Relaxed structures: PtCuAl4

In PtCuAl4, one Al atom in 24 (next to 11 Al and 4 Pt) was replaced by Fe or In. All runs used one cell of 36 atoms, in which the atoms and the lattice relaxed.

PtCuAl4 (Cmme), relaxed in PBE (VASP):
{"group": "Cmme", "cell": {"a": 5.22, "b": 8.529, "c": 8.54}, "sites": [["Al", "4g", 0, 0.25, 0.0986], ["Al", "4g", 0, 0.25, 0.4195], ["Al", "8m", 0, 0.0899, 0.7471], ["Cu", "4b", 0.25, 0, 0.5], ["Pt", "4a", 0.25, 0, 0]]}

Fe substituting for Al (next to 11 Al and 4 Pt) in PtCuAl4 (Cmme), 1 in 24, spin-polarized, relaxed in PBE (VASP):
{"group": "Cmm2", "cell": {"a": 8.593, "b": 15.694, "c": 8.418}, "sites": [["Al", "2a", 0, 0, 0.1024], ["Al", "2a", 0, 0, 0.4265], ["Al", "2b", 0, 0.5, 0.602], ["Al", "4d", 0.1571, 0.5, 0.248], ["Al", "4d", 0.1611, 0, 0.7452], ["Al", "4e", 0, 0.1658, 0.5745], ["Al", "4e", 0, 0.1682, 0.9004], ["Al", "4e", 0, 0.3334, 0.4159], ["Al", "4e", 0, 0.338, 0.0878], ["Al", "8f", 0.1578, 0.3369, 0.7489], ["Al", "8f", 0.1591, 0.1682, 0.2537], ["Cu", "4c", 0.25, 0.25, 0.5028], ["Cu", "8f", 0.2461, 0.4171, 0.4982], ["Fe", "2b", 0, 0.5, 0.9195], ["Pt", "4c", 0.25, 0.25, 0.998], ["Pt", "8f", 0.2416, 0.0834, 0.0003]]}

In substituting for Al (next to 11 Al and 4 Pt) in PtCuAl4 (Cmme), 1 in 24, relaxed in PBE (VASP):
{"group": "Cmm2", "cell": {"a": 8.62, "b": 15.712, "c": 8.533}, "sites": [["Al", "2a", 0, 0, 0.106], ["Al", "2a", 0, 0, 0.4271], ["Al", "2b", 0, 0.5, 0.5451], ["Al", "4d", 0.1565, 0, 0.7485], ["Al", "4d", 0.1616, 0.5, 0.2502], ["Al", "4e", 0, 0.1669, 0.581], ["Al", "4e", 0, 0.1685, 0.9019], ["Al", "4e", 0, 0.3311, 0.42], ["Al", "4e", 0, 0.3325, 0.0998], ["Al", "8f", 0.1586, 0.1682, 0.2548], ["Al", "8f", 0.161, 0.3312, 0.7491], ["Cu", "4c", 0.25, 0.25, 0.5014], ["Cu", "8f", 0.2496, 0.0842, 0.5013], ["In", "2b", 0, 0.5, 0.8756], ["Pt", "4c", 0.25, 0.25, 0.001], ["Pt", "8f", 0.2409, 0.0839, 0.0045]]}
